Relaxed structures: WMoS3Se

Biaxial strain was applied to WMoS3Se in the (100) plane. Positive strain is tensile. Indices refer to the conventional cell of the ordered crystal (Cm). The atoms and the rest of the lattice relaxed, so that the only stress is the imposed one.

WMoS3Se (Cm), -0.75% biaxial strain in the (100) plane, relaxed in r2SCAN+D3(BJ) (VASP):
{"group": "Cm", "cell": {"a": 12.722, "b": 3.179, "c": 5.505, "beta": 98.11}, "sites": [["Mo", "2a", 0.0032, 0, 0.9995], ["S", "2a", 0.125, 0.5, 0.2087], ["S", "2a", 0.1274, 0, 0.7071], ["S", "2a", 0.3802, 0.5, 0.6272], ["Se", "2a", 0.367, 0, 0.1233], ["W", "2a", 0.0033, 0.5, 0.5028]]}

WMoS3Se (Cm), -0.75% biaxial strain in the (100) plane, relaxed in PBE+D3(BJ) (VASP):
{"group": "Cm", "cell": {"a": 12.423, "b": 3.162, "c": 5.475, "beta": 98.25}, "sites": [["Mo", "2a", 0.0035, 0, 0.9994], ["S", "2a", 0.129, 0.5, 0.2097], ["S", "2a", 0.1316, 0, 0.7086], ["S", "2a", 0.3761, 0.5, 0.6264], ["Se", "2a", 0.3625, 0, 0.1215], ["W", "2a", 0.0034, 0.5, 0.503]]}

WMoS3Se (Cm), +0.75% biaxial strain in the (100) plane, relaxed in r2SCAN+D3(BJ) (VASP):
{"group": "Cm", "cell": {"a": 12.623, "b": 3.227, "c": 5.588, "beta": 98.31}, "sites": [["Mo", "2a", 0.0032, 0, 0.9992], ["S", "2a", 0.1246, 0.5, 0.209], ["S", "2a", 0.1272, 0, 0.7067], ["S", "2a", 0.3804, 0.5, 0.627], ["Se", "2a", 0.3673, 0, 0.1237], ["W", "2a", 0.0034, 0.5, 0.5031]]}

WMoS3Se (Cm), +0.75% biaxial strain in the (100) plane, relaxed in PBE+D3(BJ) (VASP):
{"group": "Cm", "cell": {"a": 12.327, "b": 3.21, "c": 5.557, "beta": 98.44}, "sites": [["Mo", "2a", 0.0035, 0, 0.9991], ["S", "2a", 0.1286, 0.5, 0.2099], ["S", "2a", 0.1314, 0, 0.7082], ["S", "2a", 0.3764, 0.5, 0.6263], ["Se", "2a", 0.3628, 0, 0.1219], ["W", "2a", 0.0034, 0.5, 0.5034]]}

WMoS3Se (Cm), +1.5% biaxial strain in the (100) plane, relaxed in r2SCAN+D3(BJ) (VASP):
{"group": "Cm", "cell": {"a": 12.575, "b": 3.251, "c": 5.63, "beta": 98.4}, "sites": [["Mo", "2a", 0.4968, 0.5, 0.0009], ["S", "2a", 0.1195, 0, 0.373], ["S", "2a", 0.3728, 0.5, 0.2935], ["S", "2a", 0.3756, 0, 0.7909], ["Se", "2a", 0.1326, 0.5, 0.8761], ["W", "2a", 0.4966, 0, 0.4968]]}

WMoS3Se (Cm), +1.5% biaxial strain in the (100) plane, relaxed in PBE+D3(BJ) (VASP):
{"group": "Cm", "cell": {"a": 12.28, "b": 3.234, "c": 5.599, "beta": 98.53}, "sites": [["Mo", "2a", 0.0035, 0, 0.999], ["S", "2a", 0.1283, 0.5, 0.2099], ["S", "2a", 0.1313, 0, 0.708], ["S", "2a", 0.3765, 0.5, 0.6262], ["Se", "2a", 0.363, 0, 0.1221], ["W", "2a", 0.0035, 0.5, 0.5035]]}

WMoS3Se (Cm), +1.5% biaxial strain in the (100) plane, other dimensions held, relaxed in r2SCAN+D3(BJ) (VASP):
{"group": "Cm", "cell": {"a": 12.676, "b": 3.251, "c": 5.63, "beta": 98.33}, "sites": [["Mo", "2a", 0.4968, 0.5, 0.0009], ["S", "2a", 0.1185, 0, 0.3728], ["S", "2a", 0.3738, 0.5, 0.2938], ["S", "2a", 0.3765, 0, 0.7913], ["Se", "2a", 0.1316, 0.5, 0.8758], ["W", "2a", 0.4966, 0, 0.4968]]}

WMoS3Se (Cm), +1.5% biaxial strain in the (100) plane, other dimensions held, relaxed in PBE+D3(BJ) (VASP):
{"group": "Cm", "cell": {"a": 12.378, "b": 3.234, "c": 5.599, "beta": 98.47}, "sites": [["Mo", "2a", 0.0035, 0, 0.999], ["S", "2a", 0.1274, 0.5, 0.2096], ["S", "2a", 0.1303, 0, 0.7078], ["S", "2a", 0.3775, 0.5, 0.6265], ["Se", "2a", 0.364, 0, 0.1224], ["W", "2a", 0.0035, 0.5, 0.5035]]}
